Hexagonal Ir5Ni from first principles

Ir5Ni was modelled from Ru5Pt (P-6m2; itself made from Ru by substitution) by replacing Pt by Ni, then replacing Ru by Ir.

We optimised the atoms and lattice with plane-wave PBEsol in Quantum ESPRESSO, keeping the symmetry. For comparison we relaxed it with the machine-learned potential PET-OMat-S and PBE (VASP).

Computing times, on virtual CPUs of a shared server
Method | k-points | One run
PBEsol (Quantum ESPRESSO) | 16×16×3 | 2.5 min on 8 CPUs
PBE (VASP) | 16×16×3 | not given
TPSS (VASP) | 16×16×3 | not given
PET-OMat-S | n/a | under 1 s on 1 CPU
One run is the wall time to compute the 6-atom cell from scratch, at fixed geometry with those k-points, plus any analysis of its bands, orbitals and charges, which differs between methods.

The density of states is a broadened average over interpolated bands, and can be 20% or more from the value at the Fermi level itself. The properties listed below are for a state with no moment on Ni.

The crystal is hexagonal (P-6m2). Its primitive cell in extended XYZ format, in Å:
6
Lattice="2.7052 0 0 -1.3526 2.3428 0 0 0 12.8539" pbc="T T T"
Ir 0 0 8.632
Ir 0 1.562 10.822
Ir 0 1.562 2.031
Ir 0 0 4.222
Ir 0 1.562 6.427
Ni 0 0 0

Property | PBEsol | PET-OMat-S | PBE
Formation energy (eV/atom) | 0.081 | 0.072 | 0.072
Volume per atom (Å³) | 13.58 | 14.05 | 14.06
Bulk modulus (GPa) | n/a | 311 | n/a
Density of states at E_F (states/eV per atom) | 1.26 | n/a | 1.35

It has no band gap in PBEsol, and the states at the Fermi level are mainly Ir d and Ni d.

At 0 K, PET-OMat-S finds no imaginary vibration at the zone centre. In PBEsol it is unstable against its elements.